Relaxed structures: Zn2Cd4SeTe5

Biaxial strain was applied to Zn2Cd4SeTe5 in the (0001) plane. Positive strain is tensile. Indices refer to the conventional cell of the ordered crystal (P3m1). The atoms and the rest of the lattice relaxed, so that the only stress is the imposed one.

Zn2Cd4SeTe5 (P3m1), relaxed in HSE06 (our DFT code):
{"group": "P3m1", "cell": {"a": 4.49, "c": 22.065}, "sites": [["Cd", "1a", 0, 0, 0.3278], ["Cd", "1b", "1/3", "2/3", 0.5041], ["Cd", "1b", "1/3", "2/3", 0.994], ["Cd", "1c", "2/3", "1/3", 0.6807], ["Se", "1a", 0, 0, 0.7167], ["Te", "1a", 0, 0, 0.1995], ["Te", "1b", "1/3", "2/3", 0.3761], ["Te", "1b", "1/3", "2/3", 0.8657], ["Te", "1c", "2/3", "1/3", 0.0421], ["Te", "1c", "2/3", "1/3", 0.5521], ["Zn", "1a", 0, 0, 0.8287], ["Zn", "1c", "2/3", "1/3", 0.1626]]}

Zn2Cd4SeTe5 (P3m1), relaxed in BEEF-vdW (VASP):
{"group": "P3m1", "cell": {"a": 4.564, "c": 22.437}, "sites": [["Cd", "1a", 0, 0, 0.3274], ["Cd", "1b", "1/3", "2/3", 0.5039], ["Cd", "1b", "1/3", "2/3", 0.9939], ["Cd", "1c", "2/3", "1/3", 0.6807], ["Se", "1a", 0, 0, 0.7174], ["Te", "1a", 0, 0, 0.1991], ["Te", "1b", "1/3", "2/3", 0.376], ["Te", "1b", "1/3", "2/3", 0.8657], ["Te", "1c", "2/3", "1/3", 0.0423], ["Te", "1c", "2/3", "1/3", 0.5522], ["Zn", "1a", 0, 0, 0.829], ["Zn", "1c", "2/3", "1/3", 0.1624]]}

Zn2Cd4SeTe5 (P3m1), -3% biaxial strain in the (0001) plane, relaxed in HSE06 (our DFT code):
{"group": "P3m1", "cell": {"a": 4.355, "c": 22.546}, "sites": [["Cd", "1a", 0, 0, 0.3255], ["Cd", "1b", "1/3", "2/3", 0.502], ["Cd", "1b", "1/3", "2/3", 0.992], ["Cd", "1c", "2/3", "1/3", 0.6792], ["Se", "1a", 0, 0, 0.7187], ["Te", "1a", 0, 0, 0.2006], ["Te", "1b", "1/3", "2/3", 0.3775], ["Te", "1b", "1/3", "2/3", 0.8672], ["Te", "1c", "2/3", "1/3", 0.0439], ["Te", "1c", "2/3", "1/3", 0.5539], ["Zn", "1a", 0, 0, 0.828], ["Zn", "1c", "2/3", "1/3", 0.1614]]}

Zn2Cd4SeTe5 (P3m1), -3% biaxial strain in the (0001) plane, relaxed in PBEsol (our DFT code):
{"group": "P3m1", "cell": {"a": 4.302, "c": 22.33}, "sites": [["Cd", "1a", 0, 0, 0.3248], ["Cd", "1b", "1/3", "2/3", 0.5017], ["Cd", "1b", "1/3", "2/3", 0.9916], ["Cd", "1c", "2/3", "1/3", 0.6794], ["Se", "1a", 0, 0, 0.7193], ["Te", "1a", 0, 0, 0.2002], ["Te", "1b", "1/3", "2/3", 0.3776], ["Te", "1b", "1/3", "2/3", 0.8672], ["Te", "1c", "2/3", "1/3", 0.0443], ["Te", "1c", "2/3", "1/3", 0.5544], ["Zn", "1a", 0, 0, 0.8283], ["Zn", "1c", "2/3", "1/3", 0.1613]]}

Zn2Cd4SeTe5 (P3m1), -3% biaxial strain in the (0001) plane, relaxed in r2SCAN (our DFT code):
{"group": "P3m1", "cell": {"a": 4.342, "c": 22.533}, "sites": [["Cd", "1a", 0, 0, 0.3247], ["Cd", "1b", "1/3", "2/3", 0.5019], ["Cd", "1b", "1/3", "2/3", 0.9916], ["Cd", "1c", "2/3", "1/3", 0.6797], ["Se", "1a", 0, 0, 0.7195], ["Te", "1a", 0, 0, 0.2], ["Te", "1b", "1/3", "2/3", 0.3776], ["Te", "1b", "1/3", "2/3", 0.867], ["Te", "1c", "2/3", "1/3", 0.0442], ["Te", "1c", "2/3", "1/3", 0.5546], ["Zn", "1a", 0, 0, 0.8281], ["Zn", "1c", "2/3", "1/3", 0.1611]]}

Zn2Cd4SeTe5 (P3m1), -3% biaxial strain in the (0001) plane, relaxed in BEEF-vdW (VASP):
{"group": "P3m1", "cell": {"a": 4.427, "c": 22.914}, "sites": [["Cd", "1a", 0, 0, 0.3251], ["Cd", "1b", "1/3", "2/3", 0.5019], ["Cd", "1b", "1/3", "2/3", 0.992], ["Cd", "1c", "2/3", "1/3", 0.6794], ["Se", "1a", 0, 0, 0.7193], ["Te", "1a", 0, 0, 0.2], ["Te", "1b", "1/3", "2/3", 0.3773], ["Te", "1b", "1/3", "2/3", 0.8671], ["Te", "1c", "2/3", "1/3", 0.0441], ["Te", "1c", "2/3", "1/3", 0.554], ["Zn", "1a", 0, 0, 0.8284], ["Zn", "1c", "2/3", "1/3", 0.1613]]}

Zn2Cd4SeTe5 (P3m1), -1.5% biaxial strain in the (0001) plane, relaxed in HSE06 (our DFT code):
{"group": "P3m1", "cell": {"a": 4.423, "c": 22.302}, "sites": [["Cd", "1a", 0, 0, 0.3266], ["Cd", "1b", "1/3", "2/3", 0.5031], ["Cd", "1b", "1/3", "2/3", 0.993], ["Cd", "1c", "2/3", "1/3", 0.68], ["Se", "1a", 0, 0, 0.7177], ["Te", "1a", 0, 0, 0.2], ["Te", "1b", "1/3", "2/3", 0.3768], ["Te", "1b", "1/3", "2/3", 0.8665], ["Te", "1c", "2/3", "1/3", 0.043], ["Te", "1c", "2/3", "1/3", 0.553], ["Zn", "1a", 0, 0, 0.8284], ["Zn", "1c", "2/3", "1/3", 0.162]]}

Zn2Cd4SeTe5 (P3m1), -1.5% biaxial strain in the (0001) plane, relaxed in PBEsol (our DFT code):
{"group": "P3m1", "cell": {"a": 4.369, "c": 22.073}, "sites": [["Cd", "1a", 0, 0, 0.326], ["Cd", "1b", "1/3", "2/3", 0.5028], ["Cd", "1b", "1/3", "2/3", 0.9926], ["Cd", "1c", "2/3", "1/3", 0.6802], ["Se", "1a", 0, 0, 0.7182], ["Te", "1a", 0, 0, 0.1996], ["Te", "1b", "1/3", "2/3", 0.3768], ["Te", "1b", "1/3", "2/3", 0.8663], ["Te", "1c", "2/3", "1/3", 0.0433], ["Te", "1c", "2/3", "1/3", 0.5534], ["Zn", "1a", 0, 0, 0.8287], ["Zn", "1c", "2/3", "1/3", 0.162]]}

Zn2Cd4SeTe5 (P3m1), -1.5% biaxial strain in the (0001) plane, relaxed in r2SCAN (our DFT code):
{"group": "P3m1", "cell": {"a": 4.409, "c": 22.283}, "sites": [["Cd", "1a", 0, 0, 0.3259], ["Cd", "1b", "1/3", "2/3", 0.5029], ["Cd", "1b", "1/3", "2/3", 0.9926], ["Cd", "1c", "2/3", "1/3", 0.6805], ["Se", "1a", 0, 0, 0.7184], ["Te", "1a", 0, 0, 0.1994], ["Te", "1b", "1/3", "2/3", 0.3768], ["Te", "1b", "1/3", "2/3", 0.8662], ["Te", "1c", "2/3", "1/3", 0.0433], ["Te", "1c", "2/3", "1/3", 0.5537], ["Zn", "1a", 0, 0, 0.8285], ["Zn", "1c", "2/3", "1/3", 0.1618]]}

Zn2Cd4SeTe5 (P3m1), -1.5% biaxial strain in the (0001) plane, relaxed in BEEF-vdW (VASP):
{"group": "P3m1", "cell": {"a": 4.495, "c": 22.671}, "sites": [["Cd", "1a", 0, 0, 0.3262], ["Cd", "1b", "1/3", "2/3", 0.503], ["Cd", "1b", "1/3", "2/3", 0.9929], ["Cd", "1c", "2/3", "1/3", 0.6801], ["Se", "1a", 0, 0, 0.7183], ["Te", "1a", 0, 0, 0.1995], ["Te", "1b", "1/3", "2/3", 0.3766], ["Te", "1b", "1/3", "2/3", 0.8663], ["Te", "1c", "2/3", "1/3", 0.0432], ["Te", "1c", "2/3", "1/3", 0.5531], ["Zn", "1a", 0, 0, 0.8288], ["Zn", "1c", "2/3", "1/3", 0.162]]}

Zn2Cd4SeTe5 (P3m1), +1.5% biaxial strain in the (0001) plane, relaxed in HSE06 (our DFT code):
{"group": "P3m1", "cell": {"a": 4.557, "c": 21.836}, "sites": [["Cd", "1a", 0, 0, 0.3289], ["Cd", "1b", "1/3", "2/3", 0.505], ["Cd", "1b", "1/3", "2/3", 0.9949], ["Cd", "1c", "2/3", "1/3", 0.6813], ["Se", "1a", 0, 0, 0.7158], ["Te", "1a", 0, 0, 0.199], ["Te", "1b", "1/3", "2/3", 0.3754], ["Te", "1b", "1/3", "2/3", 0.8651], ["Te", "1c", "2/3", "1/3", 0.0412], ["Te", "1c", "2/3", "1/3", 0.5512], ["Zn", "1a", 0, 0, 0.8289], ["Zn", "1c", "2/3", "1/3", 0.1631]]}

Zn2Cd4SeTe5 (P3m1), +1.5% biaxial strain in the (0001) plane, relaxed in PBEsol (our DFT code):
{"group": "P3m1", "cell": {"a": 4.502, "c": 21.577}, "sites": [["Cd", "1a", 0, 0, 0.3284], ["Cd", "1b", "1/3", "2/3", 0.5049], ["Cd", "1b", "1/3", "2/3", 0.9947], ["Cd", "1c", "2/3", "1/3", 0.6817], ["Se", "1a", 0, 0, 0.7162], ["Te", "1a", 0, 0, 0.1984], ["Te", "1b", "1/3", "2/3", 0.3753], ["Te", "1b", "1/3", "2/3", 0.8648], ["Te", "1c", "2/3", "1/3", 0.0414], ["Te", "1c", "2/3", "1/3", 0.5515], ["Zn", "1a", 0, 0, 0.8295], ["Zn", "1c", "2/3", "1/3", 0.1632]]}

Zn2Cd4SeTe5 (P3m1), +1.5% biaxial strain in the (0001) plane, relaxed in r2SCAN (our DFT code):
{"group": "P3m1", "cell": {"a": 4.543, "c": 21.801}, "sites": [["Cd", "1a", 0, 0, 0.3283], ["Cd", "1b", "1/3", "2/3", 0.505], ["Cd", "1b", "1/3", "2/3", 0.9946], ["Cd", "1c", "2/3", "1/3", 0.6819], ["Se", "1a", 0, 0, 0.7164], ["Te", "1a", 0, 0, 0.1984], ["Te", "1b", "1/3", "2/3", 0.3755], ["Te", "1b", "1/3", "2/3", 0.8647], ["Te", "1c", "2/3", "1/3", 0.0414], ["Te", "1c", "2/3", "1/3", 0.5519], ["Zn", "1a", 0, 0, 0.829], ["Zn", "1c", "2/3", "1/3", 0.1629]]}

Zn2Cd4SeTe5 (P3m1), +1.5% biaxial strain in the (0001) plane, relaxed in BEEF-vdW (VASP):
{"group": "P3m1", "cell": {"a": 4.632, "c": 22.211}, "sites": [["Cd", "1a", 0, 0, 0.3285], ["Cd", "1b", "1/3", "2/3", 0.5049], ["Cd", "1b", "1/3", "2/3", 0.9948], ["Cd", "1c", "2/3", "1/3", 0.6814], ["Se", "1a", 0, 0, 0.7165], ["Te", "1a", 0, 0, 0.1986], ["Te", "1b", "1/3", "2/3", 0.3754], ["Te", "1b", "1/3", "2/3", 0.8651], ["Te", "1c", "2/3", "1/3", 0.0415], ["Te", "1c", "2/3", "1/3", 0.5514], ["Zn", "1a", 0, 0, 0.8292], ["Zn", "1c", "2/3", "1/3", 0.1628]]}

Zn2Cd4SeTe5 (P3m1), +3% biaxial strain in the (0001) plane, relaxed in HSE06 (our DFT code):
{"group": "P3m1", "cell": {"a": 4.625, "c": 21.616}, "sites": [["Cd", "1a", 0, 0, 0.33], ["Cd", "1b", "1/3", "2/3", 0.5059], ["Cd", "1b", "1/3", "2/3", 0.9958], ["Cd", "1c", "2/3", "1/3", 0.6818], ["Se", "1a", 0, 0, 0.7149], ["Te", "1a", 0, 0, 0.1986], ["Te", "1b", "1/3", "2/3", 0.3748], ["Te", "1b", "1/3", "2/3", 0.8645], ["Te", "1c", "2/3", "1/3", 0.0404], ["Te", "1c", "2/3", "1/3", 0.5504], ["Zn", "1a", 0, 0, 0.8291], ["Zn", "1c", "2/3", "1/3", 0.1636]]}

Zn2Cd4SeTe5 (P3m1), +3% biaxial strain in the (0001) plane, relaxed in PBEsol (our DFT code):
{"group": "P3m1", "cell": {"a": 4.568, "c": 21.34}, "sites": [["Cd", "1a", 0, 0, 0.3295], ["Cd", "1b", "1/3", "2/3", 0.5059], ["Cd", "1b", "1/3", "2/3", 0.9957], ["Cd", "1c", "2/3", "1/3", 0.6823], ["Se", "1a", 0, 0, 0.7152], ["Te", "1a", 0, 0, 0.198], ["Te", "1b", "1/3", "2/3", 0.3746], ["Te", "1b", "1/3", "2/3", 0.8642], ["Te", "1c", "2/3", "1/3", 0.0406], ["Te", "1c", "2/3", "1/3", 0.5506], ["Zn", "1a", 0, 0, 0.8297], ["Zn", "1c", "2/3", "1/3", 0.1638]]}

Zn2Cd4SeTe5 (P3m1), +3% biaxial strain in the (0001) plane, relaxed in r2SCAN (our DFT code):
{"group": "P3m1", "cell": {"a": 4.61, "c": 21.57}, "sites": [["Cd", "1a", 0, 0, 0.3295], ["Cd", "1b", "1/3", "2/3", 0.506], ["Cd", "1b", "1/3", "2/3", 0.9955], ["Cd", "1c", "2/3", "1/3", 0.6825], ["Se", "1a", 0, 0, 0.7155], ["Te", "1a", 0, 0, 0.198], ["Te", "1b", "1/3", "2/3", 0.3748], ["Te", "1b", "1/3", "2/3", 0.8641], ["Te", "1c", "2/3", "1/3", 0.0406], ["Te", "1c", "2/3", "1/3", 0.551], ["Zn", "1a", 0, 0, 0.8292], ["Zn", "1c", "2/3", "1/3", 0.1633]]}

Zn2Cd4SeTe5 (P3m1), +3% biaxial strain in the (0001) plane, relaxed in BEEF-vdW (VASP):
{"group": "P3m1", "cell": {"a": 4.701, "c": 21.992}, "sites": [["Cd", "1a", 0, 0, 0.3296], ["Cd", "1b", "1/3", "2/3", 0.5058], ["Cd", "1b", "1/3", "2/3", 0.9957], ["Cd", "1c", "2/3", "1/3", 0.6819], ["Se", "1a", 0, 0, 0.7157], ["Te", "1a", 0, 0, 0.1983], ["Te", "1b", "1/3", "2/3", 0.3749], ["Te", "1b", "1/3", "2/3", 0.8646], ["Te", "1c", "2/3", "1/3", 0.0407], ["Te", "1c", "2/3", "1/3", 0.5506], ["Zn", "1a", 0, 0, 0.8293], ["Zn", "1c", "2/3", "1/3", 0.1631]]}

Zn2Cd4SeTe5 (P3m1), +3% biaxial strain in the (0001) plane, other dimensions held, relaxed in HSE06 (our DFT code):
{"group": "P3m1", "cell": {"a": 4.625, "c": 22.065}, "sites": [["Cd", "1a", 0, 0, 0.3294], ["Cd", "1b", "1/3", "2/3", 0.5052], ["Cd", "1b", "1/3", "2/3", 0.9953], ["Cd", "1c", "2/3", "1/3", 0.681], ["Se", "1a", 0, 0, 0.7158], ["Te", "1a", 0, 0, 0.1993], ["Te", "1b", "1/3", "2/3", 0.3754], ["Te", "1b", "1/3", "2/3", 0.8653], ["Te", "1c", "2/3", "1/3", 0.0411], ["Te", "1c", "2/3", "1/3", 0.5509], ["Zn", "1a", 0, 0, 0.8286], ["Zn", "1c", "2/3", "1/3", 0.1629]]}

Zn2Cd4SeTe5 (P3m1), +3% biaxial strain in the (0001) plane, other dimensions held, relaxed in PBEsol (our DFT code):
{"group": "P3m1", "cell": {"a": 4.568, "c": 21.822}, "sites": [["Cd", "1a", 0, 0, 0.3288], ["Cd", "1b", "1/3", "2/3", 0.505], ["Cd", "1b", "1/3", "2/3", 0.995], ["Cd", "1c", "2/3", "1/3", 0.6813], ["Se", "1a", 0, 0, 0.7162], ["Te", "1a", 0, 0, 0.1988], ["Te", "1b", "1/3", "2/3", 0.3753], ["Te", "1b", "1/3", "2/3", 0.8651], ["Te", "1c", "2/3", "1/3", 0.0413], ["Te", "1c", "2/3", "1/3", 0.5511], ["Zn", "1a", 0, 0, 0.8291], ["Zn", "1c", "2/3", "1/3", 0.163]]}

Zn2Cd4SeTe5 (P3m1), +3% biaxial strain in the (0001) plane, other dimensions held, relaxed in r2SCAN (our DFT code):
{"group": "P3m1", "cell": {"a": 4.61, "c": 22.039}, "sites": [["Cd", "1a", 0, 0, 0.3288], ["Cd", "1b", "1/3", "2/3", 0.5051], ["Cd", "1b", "1/3", "2/3", 0.9949], ["Cd", "1c", "2/3", "1/3", 0.6816], ["Se", "1a", 0, 0, 0.7165], ["Te", "1a", 0, 0, 0.1987], ["Te", "1b", "1/3", "2/3", 0.3754], ["Te", "1b", "1/3", "2/3", 0.865], ["Te", "1c", "2/3", "1/3", 0.0413], ["Te", "1c", "2/3", "1/3", 0.5515], ["Zn", "1a", 0, 0, 0.8287], ["Zn", "1c", "2/3", "1/3", 0.1626]]}

Zn2Cd4SeTe5 (P3m1), +3% biaxial strain in the (0001) plane, other dimensions held, relaxed in BEEF-vdW (VASP):
{"group": "P3m1", "cell": {"a": 4.701, "c": 22.437}, "sites": [["Cd", "1a", 0, 0, 0.3289], ["Cd", "1b", "1/3", "2/3", 0.505], ["Cd", "1b", "1/3", "2/3", 0.9951], ["Cd", "1c", "2/3", "1/3", 0.6811], ["Se", "1a", 0, 0, 0.7166], ["Te", "1a", 0, 0, 0.1989], ["Te", "1b", "1/3", "2/3", 0.3753], ["Te", "1b", "1/3", "2/3", 0.8653], ["Te", "1c", "2/3", "1/3", 0.0413], ["Te", "1c", "2/3", "1/3", 0.5511], ["Zn", "1a", 0, 0, 0.8289], ["Zn", "1c", "2/3", "1/3", 0.1626]]}
